TaNb3Ru4 (Cmmm)

The starting structure is that of NbRu (Pm-3m), with 1/4 of the Nb replaced by Ta in one ordered arrangement.

How was it computed?
The DFT code relaxed the cell in PBEsol, with the DFT code's soft PAW datasets, plane waves to 420 eV, Gaussian smearing of 0.1 eV. That geometry also served for r2SCAN. A copy was also relaxed with the machine-learned potential PET-MAD-S 1.6.

Computing times, on virtual CPUs of a shared Intel Xeon (Granite Rapids) server
Method | k-points | One run
PBEsol | 6×6×12 | 2.7 min on 1 CPU
r2SCAN | 6×6×12 | 2.6 min on 1 CPU
PET-MAD-S 1.6 | n/a | under 1 s on 1 CPU
One run is the wall time to compute the 8-atom cell from scratch, at fixed geometry with those k-points, plus any analysis of its bands, orbitals and charges, which differs between methods.

The density of states is a broadened average over interpolated bands, and can be 20% or more from the value at the Fermi level itself.

Where are the atoms?
The crystal is orthorhombic (Cmmm). Its primitive cell in fractional coordinates:
a, b, c = 6.851, 6.851, 3.054 Å; α, β, γ = 90°, 90°, 120.41°
Nb 0.7721 0.2279 0
Nb 0 0 0
Nb 0.2279 0.7721 0
Ru 0.5972 0.85 0.5
Ru 0.85 0.5972 0.5
Ru 0.15 0.4028 0.5
Ru 0.4028 0.15 0.5
Ta 0.5 0.5 0

What is known of its stability?
At 0 K, PBEsol finds no imaginary vibration at the zone centre.

What does the calculation predict?
Formation energy (eV/atom): PBEsol gives −0.271, PET-MAD-S 1.6 gives −0.349
Volume per atom (Å³): PBEsol gives 15.45, PET-MAD-S 1.6 gives 15.85
Bulk modulus (GPa): PBEsol gives 259, PET-MAD-S 1.6 gives 205
Density of states at E_F (states/eV per atom): PBEsol gives 0.85, r2SCAN gives 0.76
Shear modulus (GPa): PBEsol gives 94, PET-MAD-S 1.6 gives 65
Highest phonon at Γ (cm⁻¹): PBEsol gives 256, PET-MAD-S 1.6 gives 251

It has no band gap in PBEsol, and the states at the Fermi level are mainly Nb d and Ru d.